Relaxed structures: Rb2LiVS4

In Rb2LiVS4, one V atom in 4 was replaced by Ti or Sn. All runs used one cell of 32 atoms, in which the atoms and the lattice relaxed.

Rb2LiVS4 (Fddd), relaxed in PBEsol:
{"group": "Fddd", "origin": 2, "cell": {"a": 5.767, "b": 13.047, "c": 22.995}, "sites": [["Li", "8b", 0.125, 0.125, 0.625], ["Rb", "16g", 0.125, 0.125, 0.3036], ["S", "32h", 0.0919, 0.2801, 0.4282], ["V", "8a", 0.125, 0.125, 0.125]]}

Ti substituting for V in Rb2LiVS4 (Fddd), 1 in 4, spin-polarized, relaxed in PBEsol:
32
Lattice="-2.8976 -6.4782 -0.0005 -8.6507 6.4603 0.0007 2.8874 0.0035 -11.6444" pbc="T T T"
V -0.012 -6.458 -11.638
Li -5.775 -0.006 -11.61
S -1.285 -5.239 -10.416
S -1.622 -1.255 -10.432
S -4.116 1.231 -10.42
S -4.528 5.224 -10.417
Rb -4.321 -3.264 -9.961
Rb -7.241 3.252 -9.931
Rb -8.663 -0.01 -7.502
Rb -2.876 -0.015 -7.496
S -3.072 -4.465 -7.061
S -5.584 -2.028 -7.071
S 0.127 -1.895 -7.06
S -5.912 1.903 -7.08
V -4.335 -3.249 -5.83
Li -1.455 -3.201 -5.817
Ti -7.212 3.229 -5.821
Li -4.317 3.193 -5.838
S -3.115 -1.997 -4.591
S -8.546 1.937 -4.556
S -2.668 1.973 -4.607
S -5.866 4.513 -4.56
Rb -5.881 -0.064 -4.146
Rb 0.123 0.065 -4.134
Rb -4.351 -3.254 -1.705
Rb -7.214 3.224 -1.692
S -1.232 -1.2 -1.258
S -4.535 1.196 -1.259
S -7.047 -1.275 -1.192
S -10.284 1.261 -1.175
V -5.773 -0.026 -0.004
Li -2.888 -0.01 -0.022

Ti substituting for V in Rb2LiVS4 (Fddd), 1 in 4, spin-polarized, relaxed in r2SCAN:
32
Lattice="-2.9215 -6.6183 -0.0005 -8.7525 6.6136 0.0012 2.9192 -0.0001 -11.7836" pbc="T T T"
V -0.004 -6.604 -11.781
Li -5.836 -0.001 -11.756
S -1.279 -5.381 -10.557
S -1.647 -1.252 -10.57
S -4.156 1.235 -10.558
S -4.591 5.37 -10.557
Rb -4.363 -3.328 -10.084
Rb -7.323 3.33 -10.086
Rb -8.758 0 -7.611
Rb -2.907 -0.011 -7.583
S -5.99 1.98 -7.151
S -3.11 -4.537 -7.127
S -5.633 -2.087 -7.135
S 0.144 -1.969 -7.132
V -4.378 -3.315 -5.897
Li -1.471 -3.28 -5.884
Ti -7.294 3.308 -5.888
Li -4.363 3.278 -5.905
S -3.144 -2.067 -4.657
S -2.7 2.05 -4.673
S -8.627 2.002 -4.625
S -5.95 4.607 -4.63
Rb -5.915 -0.062 -4.188
Rb 0.093 0.067 -4.179
Rb -4.397 -3.321 -1.713
Rb -7.293 3.306 -1.681
S -1.241 -1.207 -1.258
S -4.592 1.21 -1.256
S -7.113 -1.269 -1.197
S -10.405 1.272 -1.183
V -5.836 -0.018 -0.004
Li -2.92 -0.004 -0.025

Sn substituting for V in Rb2LiVS4 (Fddd), 1 in 4, spin-polarized, relaxed in PBEsol:
32
Lattice="-2.9066 -6.524 -0.0008 -8.7034 6.5171 -0.0014 2.9004 0.0013 -11.594" pbc="T T T"
V -0.012 -6.512 -11.587
Li -5.809 0.003 -11.579
S -1.277 -5.282 -10.368
S -1.649 -1.249 -10.38
S -4.142 1.24 -10.377
S -4.56 5.282 -10.369
Rb -4.344 -3.277 -9.926
Rb -7.273 3.272 -9.889
Rb -8.711 -0.003 -7.45
Rb -2.899 -0.005 -7.445
S 0.045 -1.843 -7.113
S -5.855 1.845 -7.13
S -3.104 -4.492 -7.034
S -5.597 -2.043 -7.044
V -4.355 -3.267 -5.805
Li -1.479 -3.235 -5.806
Li -4.324 3.229 -5.823
Sn -7.253 3.256 -5.809
S -3.125 -2.019 -4.569
S -2.686 2.008 -4.578
S -5.821 4.617 -4.45
S -8.68 1.892 -4.447
Rb -5.857 -0.025 -4.161
Rb 0.059 0.025 -4.149
Rb -4.366 -3.269 -1.686
Rb -7.256 3.258 -1.667
S -7.068 -1.256 -1.206
S -1.246 -1.22 -1.237
S -4.553 1.218 -1.245
S -10.359 1.257 -1.194
V -5.803 -0.011 -0.006
Li -2.904 -0.006 -0.009

Sn substituting for V in Rb2LiVS4 (Fddd), 1 in 4, spin-polarized, relaxed in r2SCAN:
32
Lattice="-2.9337 -6.6342 -0.0008 -8.7915 6.6303 -0.0018 2.9287 0.0006 -11.7731" pbc="T T T"
V -0.009 -6.626 -11.766
Li -5.865 0.001 -11.76
S -1.67 -1.247 -10.559
S -4.176 1.242 -10.558
S -1.281 -5.394 -10.546
S -4.612 5.391 -10.546
Rb -4.385 -3.329 -10.085
Rb -7.342 3.326 -10.049
Rb -8.798 -0.002 -7.581
Rb -2.931 -0.003 -7.57
S 0.059 -1.9 -7.199
S -5.928 1.903 -7.212
S -3.142 -4.544 -7.126
S -5.649 -2.096 -7.135
V -4.399 -3.319 -5.894
Li -1.494 -3.284 -5.898
Sn -7.328 3.313 -5.901
Li -4.37 3.282 -5.911
S -3.164 -2.068 -4.657
S -2.707 2.064 -4.663
S -8.758 1.954 -4.538
S -5.896 4.672 -4.541
Rb -5.919 -0.029 -4.215
Rb 0.056 0.028 -4.204
Rb -4.405 -3.322 -1.704
Rb -7.328 3.315 -1.681
S -7.13 -1.258 -1.209
S -1.249 -1.224 -1.24
S -4.603 1.221 -1.25
S -10.466 1.258 -1.195
V -5.859 -0.009 -0.009
Li -2.931 -0.006 -0.013
